Relaxed structures: Ba4SSe3

The amount of Te in Ba4SSe3 was varied, by putting it in place of one Se atom (site 1 of 2) in cells of 32 and 16 atoms. In each cell the atoms and the lattice relaxed.

Ba4SSe3 (Pmmm), relaxed in HSE06 (our DFT code):
{"group": "Pmmm", "cell": {"a": 4.649, "b": 6.584, "c": 9.308}, "sites": [["Ba", "1a", 0, 0, 0], ["Ba", "1c", 0, 0, 0.5], ["Ba", "2t", 0.5, 0.5, 0.2573], ["S", "1g", 0, 0.5, 0.5], ["Se", "1e", 0, 0.5, 0], ["Se", "2s", 0.5, 0, 0.2516]]}

Ba4SSe3 (Pmmm), relaxed in WC (GPAW):
{"group": "Pmmm", "cell": {"a": 4.601, "b": 6.516, "c": 9.211}, "sites": [["Ba", "1a", 0, 0, 0], ["Ba", "1c", 0, 0, 0.5], ["Ba", "2t", 0.5, 0.5, 0.2572], ["S", "1g", 0, 0.5, 0.5], ["Se", "1e", 0, 0.5, 0], ["Se", "2s", 0.5, 0, 0.2513]]}

Te substituting for Se (site 1 of 2) in Ba4SSe3 (Pmmm), 8.33% Te, relaxed in HSE06 (our DFT code):
{"group": "Fmmm", "cell": {"a": 13.227, "b": 18.658, "c": 18.694}, "sites": [["Ba", "8d", 0.25, 0, 0.25], ["Ba", "8e", 0.25, 0.25, 0], ["Ba", "8f", 0.25, 0.25, 0.25], ["Ba", "8g", 0.2436, 0, 0.5], ["Ba", "16m", 0, 0.125, 0.3715], ["Ba", "16m", 0, 0.128, 0.1319], ["S", "8c", 0, 0.25, 0.25], ["S", "8i", 0, 0, 0.2511], ["Se", "4b", 0, 0, 0.5], ["Se", "8h", 0, 0.2492, 0.5], ["Se", "32p", 0.2493, 0.1253, 0.3738], ["Te", "4a", 0, 0, 0]]}

Te substituting for Se (site 1 of 2) in Ba4SSe3 (Pmmm), 8.33% Te, relaxed in PBEsol (our DFT code):
{"group": "Fmmm", "cell": {"a": 13.056, "b": 18.417, "c": 18.454}, "sites": [["Ba", "8d", 0.25, 0, 0.25], ["Ba", "8e", 0.25, 0.25, 0], ["Ba", "8f", 0.25, 0.25, 0.25], ["Ba", "8g", 0.2436, 0, 0.5], ["Ba", "16m", 0, 0.125, 0.3715], ["Ba", "16m", 0, 0.128, 0.1319], ["S", "8c", 0, 0.25, 0.25], ["S", "8i", 0, 0, 0.251], ["Se", "4b", 0, 0, 0.5], ["Se", "8h", 0, 0.2493, 0.5], ["Se", "32p", 0.2494, 0.1253, 0.374], ["Te", "4a", 0, 0, 0]]}

Te substituting for Se (site 1 of 2) in Ba4SSe3 (Pmmm), 8.33% Te, relaxed in r2SCAN (our DFT code):
{"group": "Fmmm", "cell": {"a": 13.255, "b": 18.702, "c": 18.734}, "sites": [["Ba", "8d", 0.25, 0, 0.25], ["Ba", "8e", 0.25, 0.25, 0], ["Ba", "8f", 0.25, 0.25, 0.25], ["Ba", "8g", 0.2436, 0, 0.5], ["Ba", "16m", 0, 0.125, 0.3716], ["Ba", "16m", 0, 0.1281, 0.1318], ["S", "8c", 0, 0.25, 0.25], ["S", "8i", 0, 0, 0.2511], ["Se", "4b", 0, 0, 0.5], ["Se", "8h", 0, 0.2492, 0.5], ["Se", "32p", 0.2493, 0.1253, 0.3739], ["Te", "4a", 0, 0, 0]]}

Te substituting for Se (site 1 of 2) in Ba4SSe3 (Pmmm), 16.7% Te, relaxed in HSE06 (our DFT code):
{"group": "Fmmm", "cell": {"a": 9.356, "b": 13.285, "c": 18.776}, "sites": [["Ba", "8c", 0, 0.25, 0.25], ["Ba", "8h", 0, 0.2431, 0.5], ["Ba", "16n", 0.2449, 0, 0.3682], ["S", "8i", 0, 0, 0.2493], ["Se", "4b", 0, 0, 0.5], ["Se", "16j", 0.25, 0.25, 0.1266], ["Te", "4a", 0, 0, 0]]}

Te substituting for Se (site 1 of 2) in Ba4SSe3 (Pmmm), 16.7% Te, relaxed in PBEsol (our DFT code):
{"group": "Fmmm", "cell": {"a": 9.234, "b": 13.111, "c": 18.531}, "sites": [["Ba", "8c", 0, 0.25, 0.25], ["Ba", "8h", 0, 0.2432, 0.5], ["Ba", "16n", 0.2446, 0, 0.3682], ["S", "8i", 0, 0, 0.2489], ["Se", "4b", 0, 0, 0.5], ["Se", "16j", 0.25, 0.25, 0.1264], ["Te", "4a", 0, 0, 0]]}

Te substituting for Se (site 1 of 2) in Ba4SSe3 (Pmmm), 16.7% Te, relaxed in r2SCAN (our DFT code):
{"group": "Fmmm", "cell": {"a": 9.378, "b": 13.311, "c": 18.813}, "sites": [["Ba", "8c", 0, 0.25, 0.25], ["Ba", "8h", 0, 0.2431, 0.5], ["Ba", "16n", 0.2447, 0, 0.3682], ["S", "8i", 0, 0, 0.2492], ["Se", "4b", 0, 0, 0.5], ["Se", "16j", 0.25, 0.25, 0.1265], ["Te", "4a", 0, 0, 0]]}

Te substituting for Se (site 1 of 2) in Ba4SSe3 (Pmmm), 16.7% Te, relaxed in WC (GPAW):
{"group": "Fmmm", "cell": {"a": 9.256, "b": 13.141, "c": 18.575}, "sites": [["Ba", "8c", 0, 0.25, 0.25], ["Ba", "8h", 0, 0.2433, 0.5], ["Ba", "16n", 0.2446, 0, 0.3682], ["S", "8i", 0, 0, 0.2488], ["Se", "4b", 0, 0, 0.5], ["Se", "16j", 0.25, 0.25, 0.1263], ["Te", "4a", 0, 0, 0]]}
